Relaxed structures: Al7P2As3Sb2

One point defect at a time was put into Al7P2As3Sb2: Al vacancy (site 4 of 7); P-on-Sb antisite (site 2 of 2); Al interstitial. The perfect cell has 56 atoms. Its lattice was held, and the atoms relaxed.

A neutral Al vacancy (site 4 of 7) in Al7P2As3Sb2 (R3m), 56-atom cell, spin-polarized, relaxed in r2SCAN:
{"group": "R3m", "cell": {"a": 8.143, "c": 70.038}, "sites": [["Al", "3a", 0, 0, 0], ["Al", "3a", 0, 0, 0.144], ["Al", "3a", 0, 0, 0.2794], ["Al", "3a", 0, 0, 0.4305], ["Al", "3a", 0, 0, 0.5693], ["Al", "3a", 0, 0, 0.7202], ["Al", "9b", 0.0006, 0.5003, 0.0001], ["Al", "9b", 0.0006, 0.5003, 0.7201], ["Al", "9b", 0.001, 0.5005, 0.8572], ["Al", "9b", 0.0012, 0.5006, 0.1442], ["Al", "9b", 0.0095, 0.5048, 0.5689], ["Al", "9b", 0.1667, 0.3334, 0.7642], ["Al", "9b", 0.1669, 0.3339, 0.6131], ["As", "3a", 0, 0, 0.179], ["As", "3a", 0, 0, 0.4653], ["As", "3a", 0, 0, 0.8891], ["As", "9b", 0.0004, 0.5002, 0.4659], ["As", "9b", 0.0015, 0.5008, 0.8921], ["As", "9b", 0.0091, 0.5046, 0.179], ["P", "3a", 0, 0, 0.6035], ["P", "3a", 0, 0, 0.7539], ["P", "9b", 0.0007, 0.5004, 0.7538], ["P", "9b", 0.0012, 0.5006, 0.6033], ["Sb", "3a", 0, 0, 0.0377], ["Sb", "3a", 0, 0, 0.3178], ["Sb", "9b", 0.0001, 0.5001, 0.0379], ["Sb", "9b", 0.0003, 0.5001, 0.3181]]}

A neutral Al vacancy (site 4 of 7) in Al7P2As3Sb2 (R3m), 56-atom cell, spin-polarized, relaxed in PBEsol (doubtful):
{"group": "R3m", "cell": {"a": 8.128, "c": 69.906}, "sites": [["Al", "3a", 0, 0, 0.2797], ["Al", "3a", 0, 0, 0.4308], ["Al", "3a", 0, 0, 0.569], ["Al", "3a", 0, 0, 0.7211], ["Al", "3a", 0, 0, 0.8559], ["Al", "3a", 0, 0, 0.9999], ["Al", "9b", 0.0004, 0.5002, 0.8554], ["Al", "9b", 0.0005, 0.5003, 0.7205], ["Al", "9b", 0.0015, 0.5008, 0.1431], ["Al", "9b", 0.1667, 0.3334, 0.9024], ["Al", "9b", 0.1667, 0.3335, 0.613], ["Al", "9b", 0.1672, 0.3344, 0.3333], ["Al", "9b", 0.1723, 0.3445, 0.7647], ["As", "3a", 0, 0, 0.1122], ["As", "3a", 0, 0, 0.534], ["As", "3a", 0, 0, 0.8209], ["As", "9b", 0.0078, 0.5039, 0.8204], ["As", "9b", 0.167, 0.3339, 0.8674], ["As", "9b", 0.1675, 0.335, 0.4413], ["P", "3a", 0, 0, 0.246], ["P", "3a", 0, 0, 0.3966], ["P", "9b", 0.1668, 0.3335, 0.5793], ["P", "9b", 0.1675, 0.335, 0.7303], ["Sb", "3a", 0, 0, 0.6826], ["Sb", "3a", 0, 0, 0.9622], ["Sb", "9b", 0.1667, 0.3334, 0.0155], ["Sb", "9b", 0.1668, 0.3336, 0.2955]]}

A neutral P-on-Sb antisite (site 2 of 2) in Al7P2As3Sb2 (R3m), 56-atom cell, relaxed in r2SCAN:
{"group": "R3m", "cell": {"a": 8.143, "c": 70.038}, "sites": [["Al", "3a", 0, 0, 0.004], ["Al", "3a", 0, 0, 0.1434], ["Al", "3a", 0, 0, 0.2808], ["Al", "3a", 0, 0, 0.4287], ["Al", "3a", 0, 0, 0.5706], ["Al", "3a", 0, 0, 0.7195], ["Al", "3a", 0, 0, 0.8564], ["Al", "9b", 0.0005, 0.5003, 0.57], ["Al", "9b", 0.0011, 0.5006, 0.143], ["Al", "9b", 0.0201, 0.5101, 0.7183], ["Al", "9b", 0.167, 0.334, 0.19], ["Al", "9b", 0.1672, 0.3343, 0.7632], ["Al", "9b", 0.1674, 0.3347, 0.3335], ["Al", "9b", 0.1682, 0.3363, 0.6146], ["As", "3a", 0, 0, 0.1787], ["As", "3a", 0, 0, 0.4643], ["As", "3a", 0, 0, 0.8916], ["As", "9b", 0.0008, 0.5004, 0.1783], ["As", "9b", 0.167, 0.334, 0.7985], ["As", "9b", 0.1671, 0.3343, 0.2253], ["P", "3a", 0, 0, 0.0388], ["P", "3a", 0, 0, 0.6049], ["P", "3a", 0, 0, 0.7534], ["P", "9b", 0.0004, 0.5002, 0.604], ["P", "9b", 0.0038, 0.5019, 0.7524], ["Sb", "3a", 0, 0, 0.3186], ["Sb", "9b", 0.0011, 0.5006, 0.0379], ["Sb", "9b", 0.1709, 0.3418, 0.6529]]}

A neutral P-on-Sb antisite (site 2 of 2) in Al7P2As3Sb2 (R3m), 56-atom cell, relaxed in PBEsol:
{"group": "R3m", "cell": {"a": 8.128, "c": 69.906}, "sites": [["Al", "3a", 0, 0, 0.1437], ["Al", "3a", 0, 0, 0.2805], ["Al", "3a", 0, 0, 0.4293], ["Al", "3a", 0, 0, 0.5714], ["Al", "3a", 0, 0, 0.7193], ["Al", "3a", 0, 0, 0.8566], ["Al", "3a", 0, 0, 0.9958], ["Al", "9b", 0.0008, 0.5004, 0.1433], ["Al", "9b", 0.001, 0.5005, 0.5702], ["Al", "9b", 0.0017, 0.5009, 0.9999], ["Al", "9b", 0.0032, 0.5016, 0.7187], ["Al", "9b", 0.167, 0.3339, 0.7633], ["Al", "9b", 0.1673, 0.3347, 0.1904], ["Al", "9b", 0.1767, 0.3535, 0.615], ["As", "3a", 0, 0, 0.1084], ["As", "3a", 0, 0, 0.5359], ["As", "3a", 0, 0, 0.8212], ["As", "9b", 0.0007, 0.5003, 0.5349], ["As", "9b", 0.0011, 0.5006, 0.1079], ["As", "9b", 0.1671, 0.3343, 0.155], ["P", "3a", 0, 0, 0.2466], ["P", "3a", 0, 0, 0.395], ["P", "3a", 0, 0, 0.9611], ["P", "9b", 0.1669, 0.3337, 0.7292], ["P", "9b", 0.1686, 0.3371, 0.5809], ["Sb", "3a", 0, 0, 0.6814], ["Sb", "9b", 0.0095, 0.5048, 0.6805], ["Sb", "9b", 0.1673, 0.3345, 0.2955]]}

A neutral Al interstitial in Al7P2As3Sb2 (R3m), 56-atom cell, spin-polarized, relaxed in r2SCAN:
57
Lattice="-4.0714 7.0519 0 -4.0714 -7.0519 0 0 4.7013 23.346" pbc="T T T"
Al -2.444 0.94 0.804
Sb -4.266 -0.113 2.508
Sb -6.154 3.499 2.587
Sb -2.097 3.457 2.612
Sb -4.162 7.033 2.612
Al -4.114 -2.397 3.686
Al -2.238 1.058 3.733
Al -6.169 1.162 3.686
Al -4.125 4.671 3.671
P -4.131 4.667 6.041
P -4.125 -2.394 6.052
P -2.097 1.14 6.088
P -6.171 1.151 6.052
Al -6.163 -1.207 6.736
Al -4.126 -4.733 6.763
Al -2.093 -1.216 6.761
Al -4.136 2.322 6.761
As -4.116 -4.727 9.216
As -6.149 -1.2 9.196
As -2.079 -1.205 9.215
As -4.118 2.328 9.215
Al -4.115 -0.025 9.997
Al -6.152 3.5 10.006
Al -2.078 3.506 9.996
Al -4.11 7.025 9.996
As -4.098 -0.015 12.455
As -6.135 3.51 12.459
As -2.063 3.513 12.452
As -4.097 7.035 12.452
Al -4.096 -2.367 13.239
Al -6.133 1.162 13.239
Al -2.057 1.163 13.238
Al -4.098 4.686 13.239
As -4.084 -2.351 15.698
As -6.114 1.165 15.698
As -2.043 1.171 15.696
As -4.085 4.694 15.694
Al -4.076 2.343 16.471
Al -6.116 5.876 16.471
Al -2.052 5.867 16.482
Al -4.075 9.401 16.457
P -4.071 2.34 18.845
P -6.116 5.882 18.845
P -2.032 5.878 18.855
P -4.051 9.414 18.897
Al -4.076 -0.003 19.536
Al -2.071 3.545 19.524
Al -4.073 7.012 19.524
Al -6.043 3.563 19.568
Al -3.939 9.479 21.502
Sb -4.146 -0.043 22.199
Sb -2.213 3.563 22.237
Sb -4.128 6.88 22.237
Sb -5.752 3.731 22.26
Al -2.101 1.138 23.286
Al -6.117 1.271 23.29
Al -8.065 4.645 23.29

A neutral Al interstitial in Al7P2As3Sb2 (R3m), 56-atom cell, spin-polarized, relaxed in PBEsol:
57
Lattice="-4.0641 7.0392 0 -4.0641 -7.0392 0 0 4.6928 23.3021" pbc="T T T"
Al -2.357 0.986 0.816
Sb -4.346 -0.163 2.342
Sb -2.095 3.406 2.611
Sb -6.134 3.498 2.579
Sb -4.194 7.041 2.611
Al -4.111 -2.383 3.661
Al -2.353 0.988 3.71
Al -6.151 1.151 3.661
Al -4.105 4.669 3.657
P -4.131 -2.393 6.026
P -6.17 1.139 6.026
P -4.135 4.652 6.026
P -2.123 1.12 6.063
Al -4.135 -4.734 6.715
Al -6.164 -1.212 6.708
Al -2.103 -1.228 6.74
Al -4.147 2.312 6.74
As -4.123 -4.727 9.175
As -6.145 -1.202 9.17
As -2.085 -1.21 9.194
As -4.122 2.319 9.194
Al -4.115 -0.029 9.975
Al -6.156 3.485 9.98
Al -2.083 3.494 9.971
Al -4.111 7.008 9.971
As -4.094 -0.017 12.435
As -6.13 3.5 12.437
As -2.063 3.505 12.43
As -4.092 7.019 12.43
Al -4.093 -2.363 13.222
Al -6.125 1.156 13.222
Al -2.056 1.159 13.214
Al -4.096 4.675 13.221
As -4.074 -2.342 15.683
As -6.097 1.162 15.683
As -2.036 1.171 15.675
As -4.079 4.684 15.681
Al -4.062 9.387 16.428
Al -4.064 2.339 16.463
Al -6.102 5.87 16.463
Al -2.049 5.856 16.467
P -4.049 2.332 18.838
P -6.101 5.887 18.838
P -2.022 5.872 18.84
P -4.032 9.404 18.862
Al -4.069 -0.003 19.538
Al -2.051 3.542 19.507
Al -6.021 3.563 19.521
Al -4.054 7.012 19.507
Al -3.892 9.485 21.443
Sb -4.166 -0.059 22.207
Sb -2.19 3.582 22.222
Sb -5.622 3.793 22.203
Sb -4.089 6.871 22.222
Al -2.091 1.139 23.238
Al -6.101 1.37 23.256
Al -7.96 4.591 23.256
